Computed properties of Ni6CuIn5 (Pmm2)

The starting structure is that of NiIn (P6/mmm), with 1/6 of the In replaced by Cu in one ordered arrangement.

Structure relaxed by PBEsol in the program VASP. Relaxed separately: the machine-learned potential MACE-MPA-0.

Computing times, on virtual CPUs of a shared server
Method | k-points | One run
PBEsol (VASP) | 7×6×3 | 2.7 min on 4 CPUs
rSCAN (VASP) | 7×6×3 | 4.2 min on 16 CPUs
MACE-MPA-0 | n/a | under 1 s on 1 CPU
One run is the wall time to compute the 12-atom cell from scratch, at fixed geometry with those k-points, plus any analysis of its bands, orbitals and charges, which differs between methods.

The density of states is a broadened average over interpolated bands, and can be 20% or more from the value at the Fermi level itself. The properties listed below are for a state with no moment on Ni. The k-mesh alone can make changes of about 3% in the density of states, so its trend here is hardly resolved.

The crystal is orthorhombic (Pmm2). Its primitive cell in fractional coordinates:
a, b, c = 4.227, 5.145, 8.897 Å; α, β, γ = 90°, 90°, 90°
Ni 0 0.2476 0.2517
Ni 0 0.5 0.9935
Ni 0 0.2376 0.7457
Ni 0 0.7624 0.7457
Ni 0 0 0.5125
Ni 0 0.7524 0.2517
Cu 0.5 0 0.6715
In 0.5 0.5 0.8119
In 0.5 0.5 0.1625
In 0 0 0.9994
In 0.5 0 0.3534
In 0 0.5 0.5006

Method | Formation energy (eV/atom) | Bulk modulus (GPa) | Density of states within 0.4 eV of E_F (states/eV per atom)
PBEsol | −0.142 | n/a | 0.52
MACE-MPA-0 | −0.117 | 93 | n/a

At 0 K, MACE-MPA-0 finds no imaginary vibration in a supercell of 48 atoms.